Monoclinic Ba6STe4Se from first principles

This crystal was derived from Ba6SSe5 (C2/m) by replacing 80% of the Se by Te in an ordered pattern.

We optimised the atoms and lattice with plane-wave r2SCAN in our DFT code, keeping the symmetry. We then ran the hybrid HSE06 (VASP) on the result. For comparison we relaxed it with PBEsol (our DFT code).

Computing times, on virtual CPUs of a shared AMD EPYC server
Method | k-points | One run
r2SCAN (our DFT code) | 4×4×3 | 2.3 min on 1 CPU
PBEsol (our DFT code) | 4×4×3 | 84 s on 1 CPU
HSE06 (VASP) | 2×2×2 | not given
One run is the wall time to compute the 12-atom cell from scratch, at fixed geometry with those k-points, plus any analysis of its bands, orbitals and charges, which differs between methods.

Spin-orbit coupling is left out of the properties listed below, though the crystal holds Te. The formation energy's elemental references include the S8 molecule.

Property | r2SCAN | HSE06 | PBEsol
Band gap (eV) | 2.03 | 2.41 | 1.48
Formation energy (eV/atom) | −2.192 | n/a | −1.875
Volume per atom (Å³) | 40.96 | n/a | 38.96
Mean static permittivity | 13.4 | n/a | 14.9
Bulk modulus (GPa) | n/a | n/a | 34
Harmonic-mean hole mass (m_e) | 0.52 | n/a | 0.44

In r2SCAN the gap is indirect; the valence edge is mainly Te p; the conduction edge is mainly Ba d.

At 0 K, r2SCAN finds no imaginary vibration at the zone centre. Its r2SCAN energy of mixing from Ba6SSe5 and Ba6STe5 in the C2/m structure is +10 meV/atom.

The crystal is monoclinic, C2 (No. 5), with a = 8.459 Å, b = 14.635 Å, c = 8.418 Å, β = 109.4°. Its sites are S 2b (0, 0.4994, 1/2); Te 2a (0, 0.9998, 0), 2a (0, 0.6702, 0), 2b (0, 0.1642, 1/2), 2b (0, 0.8336, 1/2); Se 2a (0, 0.3325, 0); Ba 4c (0.231, 0.4956, 0.255), 4c (0.232, 0.3403, 0.749), 4c (0.253, 0.1642, 0.253). Ba has 1 S at 3.28 to 3.41, 1 Se at 3.33 to 3.49 and 4 Te at 3.44 to 3.61 Å.